Sn2CoZnS4 (P4/mmm)

Sn2CoZnS4 was built from Pb2CuHgO4 (P4/mmm; itself made from HgBa2CuO4 by substitution) by replacing Cu by Co, then replacing Hg by Zn, then replacing O by S, then replacing Pb by Sn.

How was it computed?
PBEsol: plane-wave DFT, gave the structure
PET-OMat-S: machine-learned potential, relaxed for itself

Computing times, on virtual CPUs of a shared Intel Xeon (Granite Rapids) server
Method | k-points | One run
PBEsol | 9×9×4 | 2.6 min on 1 CPU
PET-OMat-S | n/a | under 1 s on 1 CPU
One run is the wall time to compute the 8-atom cell from scratch, at fixed geometry with those k-points, plus any analysis of its bands, orbitals and charges, which differs between methods.

A machine-learned potential finds that this structure, once disturbed, distorts and gains at least 136 meV per atom. The density of states is a broadened average over interpolated bands, and can be 20% or more from the value at the Fermi level itself. In a related crystal, the spin moment per atom still moved on a denser k-mesh. The formation energy's elemental references include the S8 molecule. The spins were started parallel, and another order may lie lower.

Where are the atoms?
{"space_group": "P4/mmm (No. 123)", "abc_angstrom": [4.422, 4.422, 9.51], "angles": [90, 90, 90], "sites": [["S", "2g", 0, 0, 0.2235], ["S", "2e", 0, 0.5, 0.5], ["Co", "1b", 0, 0, 0.5], ["Zn", "1a", 0, 0, 0], ["Sn", "2h", 0.5, 0.5, 0.3093]]}

What does the calculation predict?
Formation energy (eV/atom): PBEsol gives −0.168, PET-OMat-S gives −0.163
Spin moment per atom (μB): PBEsol gives 0.21
Volume per atom (Å³): PBEsol gives 23.24, PET-OMat-S gives 24.64
Density of states at E_F (states/eV per atom): PBEsol gives 0.56

It has no band gap in PBEsol, and the states at the Fermi level are mainly Co d.

What is known of its stability?
At 0 K, PET-OMat-S finds it unstable, with imaginary vibration at the zone centre (down to 124i cm⁻¹).